Relaxed structures: YSc3In2N6

In YSc3In2N6, every Y atom was replaced by Gd, Er, Lu or Bi. Each began in the structure of YSc3In2N6, and the atoms and the lattice relaxed within its symmetry.

YSc3In2N6 (P3m1), relaxed in PBEsol (our DFT code):
{"group": "P3m1", "cell": {"a": 3.259, "c": 15.818}, "sites": [["In", "1b", "1/3", "2/3", 0.16], ["In", "1c", "2/3", "1/3", 0.331], ["N", "1a", 0, 0, 0.2447], ["N", "1a", 0, 0, 0.7547], ["N", "1b", "1/3", "2/3", 0.4154], ["N", "1b", "1/3", "2/3", 0.9155], ["N", "1c", "2/3", "1/3", 0.0734], ["N", "1c", "2/3", "1/3", 0.5938], ["Sc", "1a", 0, 0, 0.997], ["Sc", "1b", "1/3", "2/3", 0.6752], ["Sc", "1c", "2/3", "1/3", 0.8359], ["Y", "1a", 0, 0, 0.5035]]}

YSc3In2N6 (P3m1), relaxed in rev-vdW-DF2 (VASP):
{"group": "P3m1", "cell": {"a": 3.28, "c": 15.92}, "sites": [["In", "1b", "1/3", "2/3", 0.16], ["In", "1c", "2/3", "1/3", 0.3313], ["N", "1a", 0, 0, 0.2449], ["N", "1a", 0, 0, 0.7546], ["N", "1b", "1/3", "2/3", 0.4159], ["N", "1b", "1/3", "2/3", 0.9153], ["N", "1c", "2/3", "1/3", 0.0732], ["N", "1c", "2/3", "1/3", 0.5937], ["Sc", "1a", 0, 0, 0.9968], ["Sc", "1b", "1/3", "2/3", 0.6751], ["Sc", "1c", "2/3", "1/3", 0.8357], ["Y", "1a", 0, 0, 0.5037]]}

YSc3In2N6 (P3m1), relaxed in SOGGA (VASP):
{"group": "P3m1", "cell": {"a": 3.255, "c": 15.796}, "sites": [["In", "1b", "1/3", "2/3", 0.1602], ["In", "1c", "2/3", "1/3", 0.331], ["N", "1a", 0, 0, 0.2449], ["N", "1a", 0, 0, 0.7546], ["N", "1b", "1/3", "2/3", 0.4153], ["N", "1b", "1/3", "2/3", 0.9156], ["N", "1c", "2/3", "1/3", 0.0738], ["N", "1c", "2/3", "1/3", 0.5934], ["Sc", "1a", 0, 0, 0.9972], ["Sc", "1b", "1/3", "2/3", 0.6749], ["Sc", "1c", "2/3", "1/3", 0.8358], ["Y", "1a", 0, 0, 0.5032]]}

YSc3In2N6 (P3m1), relaxed in HSEsol (VASP):
{"group": "P3m1", "cell": {"a": 3.247, "c": 15.777}, "sites": [["In", "1b", "1/3", "2/3", 0.1609], ["In", "1c", "2/3", "1/3", 0.3304], ["N", "1a", 0, 0, 0.245], ["N", "1a", 0, 0, 0.7545], ["N", "1b", "1/3", "2/3", 0.4142], ["N", "1b", "1/3", "2/3", 0.9162], ["N", "1c", "2/3", "1/3", 0.0753], ["N", "1c", "2/3", "1/3", 0.5927], ["Sc", "1a", 0, 0, 0.9979], ["Sc", "1b", "1/3", "2/3", 0.6744], ["Sc", "1c", "2/3", "1/3", 0.836], ["Y", "1a", 0, 0, 0.5023]]}

YSc3In2N6 (P3m1), relaxed in LDA (CP2K):
{"group": "P3m1", "cell": {"a": 3.238, "c": 15.699}, "sites": [["In", "1b", "1/3", "2/3", 0.1596], ["In", "1c", "2/3", "1/3", 0.3316], ["N", "1a", 0, 0, 0.2447], ["N", "1a", 0, 0, 0.7546], ["N", "1b", "1/3", "2/3", 0.4161], ["N", "1b", "1/3", "2/3", 0.9152], ["N", "1c", "2/3", "1/3", 0.0727], ["N", "1c", "2/3", "1/3", 0.5939], ["Sc", "1a", 0, 0, 0.9967], ["Sc", "1b", "1/3", "2/3", 0.6753], ["Sc", "1c", "2/3", "1/3", 0.8358], ["Y", "1a", 0, 0, 0.5038]]}

GdSc3In2N6 (P3m1), spin-polarized, relaxed in SOGGA (VASP):
{"group": "P3m1", "cell": {"a": 3.263, "c": 15.847}, "sites": [["Gd", "1a", 0, 0, 0.5032], ["In", "1b", "1/3", "2/3", 0.1596], ["In", "1c", "2/3", "1/3", 0.3296], ["N", "1a", 0, 0, 0.2437], ["N", "1a", 0, 0, 0.7557], ["N", "1b", "1/3", "2/3", 0.4131], ["N", "1b", "1/3", "2/3", 0.916], ["N", "1c", "2/3", "1/3", 0.0734], ["N", "1c", "2/3", "1/3", 0.5953], ["Sc", "1a", 0, 0, 0.9973], ["Sc", "1b", "1/3", "2/3", 0.6765], ["Sc", "1c", "2/3", "1/3", 0.8366]]}

GdSc3In2N6 (P3m1), spin-polarized, relaxed in r2SCAN (VASP):
{"group": "P3m1", "cell": {"a": 3.291, "c": 16.0}, "sites": [["Gd", "1a", 0, 0, 0.5027], ["In", "1b", "1/3", "2/3", 0.1601], ["In", "1c", "2/3", "1/3", 0.329], ["N", "1a", 0, 0, 0.2437], ["N", "1a", 0, 0, 0.7557], ["N", "1b", "1/3", "2/3", 0.4121], ["N", "1b", "1/3", "2/3", 0.9163], ["N", "1c", "2/3", "1/3", 0.0744], ["N", "1c", "2/3", "1/3", 0.595], ["Sc", "1a", 0, 0, 0.9977], ["Sc", "1b", "1/3", "2/3", 0.6763], ["Sc", "1c", "2/3", "1/3", 0.8368]]}

GdSc3In2N6 (P3m1), spin-polarized, relaxed in HSE06 (our DFT code):
{"group": "P3m1", "cell": {"a": 3.278, "c": 15.936}, "sites": [["Gd", "1a", 0, 0, 0.5026], ["In", "1b", "1/3", "2/3", 0.16], ["In", "1c", "2/3", "1/3", 0.3287], ["N", "1a", 0, 0, 0.2434], ["N", "1a", 0, 0, 0.7559], ["N", "1b", "1/3", "2/3", 0.4116], ["N", "1b", "1/3", "2/3", 0.9165], ["N", "1c", "2/3", "1/3", 0.0744], ["N", "1c", "2/3", "1/3", 0.5954], ["Sc", "1a", 0, 0, 0.9979], ["Sc", "1b", "1/3", "2/3", 0.6766], ["Sc", "1c", "2/3", "1/3", 0.837]]}

ErSc3In2N6 (P3m1), spin-polarized, relaxed in r2SCAN (VASP):
{"group": "P3m1", "cell": {"a": 3.274, "c": 15.905}, "sites": [["Er", "1a", 0, 0, 0.5029], ["In", "1b", "1/3", "2/3", 0.1613], ["In", "1c", "2/3", "1/3", 0.3317], ["N", "1a", 0, 0, 0.2458], ["N", "1a", 0, 0, 0.7537], ["N", "1b", "1/3", "2/3", 0.4159], ["N", "1b", "1/3", "2/3", 0.9157], ["N", "1c", "2/3", "1/3", 0.0751], ["N", "1c", "2/3", "1/3", 0.5915], ["Sc", "1a", 0, 0, 0.9976], ["Sc", "1b", "1/3", "2/3", 0.6735], ["Sc", "1c", "2/3", "1/3", 0.8353]]}

ErSc3In2N6 (P3m1), spin-polarized, relaxed in HSE06 (our DFT code):
{"group": "P3m1", "cell": {"a": 3.258, "c": 15.85}, "sites": [["Er", "1a", 0, 0, 0.5028], ["In", "1b", "1/3", "2/3", 0.1609], ["In", "1c", "2/3", "1/3", 0.331], ["N", "1a", 0, 0, 0.2457], ["N", "1a", 0, 0, 0.7541], ["N", "1b", "1/3", "2/3", 0.4156], ["N", "1b", "1/3", "2/3", 0.916], ["N", "1c", "2/3", "1/3", 0.0753], ["N", "1c", "2/3", "1/3", 0.5921], ["Sc", "1a", 0, 0, 0.9974], ["Sc", "1b", "1/3", "2/3", 0.6736], ["Sc", "1c", "2/3", "1/3", 0.8353]]}

LuSc3In2N6 (P3m1), relaxed in SOGGA (VASP):
{"group": "P3m1", "cell": {"a": 3.237, "c": 15.733}, "sites": [["In", "1b", "1/3", "2/3", 0.1611], ["In", "1c", "2/3", "1/3", 0.3331], ["Lu", "1a", 0, 0, 0.5036], ["N", "1a", 0, 0, 0.2467], ["N", "1a", 0, 0, 0.753], ["N", "1b", "1/3", "2/3", 0.4186], ["N", "1b", "1/3", "2/3", 0.9151], ["N", "1c", "2/3", "1/3", 0.0744], ["N", "1c", "2/3", "1/3", 0.5907], ["Sc", "1a", 0, 0, 0.9968], ["Sc", "1b", "1/3", "2/3", 0.6725], ["Sc", "1c", "2/3", "1/3", 0.8344]]}

LuSc3In2N6 (P3m1), relaxed in r2SCAN (VASP):
{"group": "P3m1", "cell": {"a": 3.263, "c": 15.875}, "sites": [["In", "1b", "1/3", "2/3", 0.1617], ["In", "1c", "2/3", "1/3", 0.3326], ["Lu", "1a", 0, 0, 0.5029], ["N", "1a", 0, 0, 0.2469], ["N", "1a", 0, 0, 0.753], ["N", "1b", "1/3", "2/3", 0.4178], ["N", "1b", "1/3", "2/3", 0.9155], ["N", "1c", "2/3", "1/3", 0.0756], ["N", "1c", "2/3", "1/3", 0.5901], ["Sc", "1a", 0, 0, 0.9974], ["Sc", "1b", "1/3", "2/3", 0.6721], ["Sc", "1c", "2/3", "1/3", 0.8346]]}

LuSc3In2N6 (P3m1), relaxed in HSE06 (our DFT code):
{"group": "P3m1", "cell": {"a": 3.25, "c": 15.814}, "sites": [["In", "1b", "1/3", "2/3", 0.1616], ["In", "1c", "2/3", "1/3", 0.3322], ["Lu", "1a", 0, 0, 0.5029], ["N", "1a", 0, 0, 0.2465], ["N", "1a", 0, 0, 0.7532], ["N", "1b", "1/3", "2/3", 0.4171], ["N", "1b", "1/3", "2/3", 0.9156], ["N", "1c", "2/3", "1/3", 0.0754], ["N", "1c", "2/3", "1/3", 0.5908], ["Sc", "1a", 0, 0, 0.9975], ["Sc", "1b", "1/3", "2/3", 0.6725], ["Sc", "1c", "2/3", "1/3", 0.8348]]}

BiSc3In2N6 (P3m1), relaxed in rev-vdW-DF2 (VASP):
{"group": "P3m1", "cell": {"a": 3.29, "c": 16.263}, "sites": [["Bi", "1a", 0, 0, 0.5039], ["In", "1b", "1/3", "2/3", 0.155], ["In", "1c", "2/3", "1/3", 0.3224], ["N", "1a", 0, 0, 0.2402], ["N", "1a", 0, 0, 0.761], ["N", "1b", "1/3", "2/3", 0.4049], ["N", "1b", "1/3", "2/3", 0.9181], ["N", "1c", "2/3", "1/3", 0.0725], ["N", "1c", "2/3", "1/3", 0.6076], ["Sc", "1a", 0, 0, 0.9956], ["Sc", "1b", "1/3", "2/3", 0.6808], ["Sc", "1c", "2/3", "1/3", 0.8381]]}

BiSc3In2N6 (P3m1), relaxed in SOGGA (VASP):
{"group": "P3m1", "cell": {"a": 3.262, "c": 16.135}, "sites": [["Bi", "1a", 0, 0, 0.5035], ["In", "1b", "1/3", "2/3", 0.1553], ["In", "1c", "2/3", "1/3", 0.3222], ["N", "1a", 0, 0, 0.2403], ["N", "1a", 0, 0, 0.7609], ["N", "1b", "1/3", "2/3", 0.4046], ["N", "1b", "1/3", "2/3", 0.9184], ["N", "1c", "2/3", "1/3", 0.0731], ["N", "1c", "2/3", "1/3", 0.6071], ["Sc", "1a", 0, 0, 0.9959], ["Sc", "1b", "1/3", "2/3", 0.6806], ["Sc", "1c", "2/3", "1/3", 0.8382]]}

BiSc3In2N6 (P3m1), relaxed in r2SCAN (VASP):
{"group": "P3m1", "cell": {"a": 3.29, "c": 16.262}, "sites": [["Bi", "1a", 0, 0, 0.503], ["In", "1b", "1/3", "2/3", 0.1562], ["In", "1c", "2/3", "1/3", 0.3223], ["N", "1a", 0, 0, 0.2406], ["N", "1a", 0, 0, 0.7604], ["N", "1b", "1/3", "2/3", 0.4042], ["N", "1b", "1/3", "2/3", 0.9185], ["N", "1c", "2/3", "1/3", 0.0741], ["N", "1c", "2/3", "1/3", 0.6059], ["Sc", "1a", 0, 0, 0.9966], ["Sc", "1b", "1/3", "2/3", 0.68], ["Sc", "1c", "2/3", "1/3", 0.8382]]}

BiSc3In2N6 (P3m1), relaxed in HSE06 (our DFT code):
{"group": "P3m1", "cell": {"a": 3.274, "c": 16.186}, "sites": [["Bi", "1a", 0, 0, 0.5029], ["In", "1b", "1/3", "2/3", 0.1563], ["In", "1c", "2/3", "1/3", 0.3224], ["N", "1a", 0, 0, 0.2407], ["N", "1a", 0, 0, 0.7604], ["N", "1b", "1/3", "2/3", 0.4046], ["N", "1b", "1/3", "2/3", 0.9185], ["N", "1c", "2/3", "1/3", 0.0742], ["N", "1c", "2/3", "1/3", 0.6056], ["Sc", "1a", 0, 0, 0.9966], ["Sc", "1b", "1/3", "2/3", 0.6798], ["Sc", "1c", "2/3", "1/3", 0.8381]]}

BiSc3In2N6 (P3m1), relaxed in HSEsol (VASP):
{"group": "P3m1", "cell": {"a": 3.254, "c": 16.095}, "sites": [["Bi", "1a", 0, 0, 0.5027], ["In", "1b", "1/3", "2/3", 0.1564], ["In", "1c", "2/3", "1/3", 0.3223], ["N", "1a", 0, 0, 0.2406], ["N", "1a", 0, 0, 0.7603], ["N", "1b", "1/3", "2/3", 0.4043], ["N", "1b", "1/3", "2/3", 0.9186], ["N", "1c", "2/3", "1/3", 0.0744], ["N", "1c", "2/3", "1/3", 0.6053], ["Sc", "1a", 0, 0, 0.9968], ["Sc", "1b", "1/3", "2/3", 0.6799], ["Sc", "1c", "2/3", "1/3", 0.8383]]}

BiSc3In2N6 (P3m1), relaxed in LDA (CP2K):
{"group": "P3m1", "cell": {"a": 3.25, "c": 16.055}, "sites": [["Bi", "1a", 0, 0, 0.5045], ["In", "1b", "1/3", "2/3", 0.1543], ["In", "1c", "2/3", "1/3", 0.322], ["N", "1a", 0, 0, 0.2397], ["N", "1a", 0, 0, 0.7614], ["N", "1b", "1/3", "2/3", 0.4043], ["N", "1b", "1/3", "2/3", 0.9181], ["N", "1c", "2/3", "1/3", 0.0718], ["N", "1c", "2/3", "1/3", 0.609], ["Sc", "1a", 0, 0, 0.9954], ["Sc", "1b", "1/3", "2/3", 0.6814], ["Sc", "1c", "2/3", "1/3", 0.8383]]}
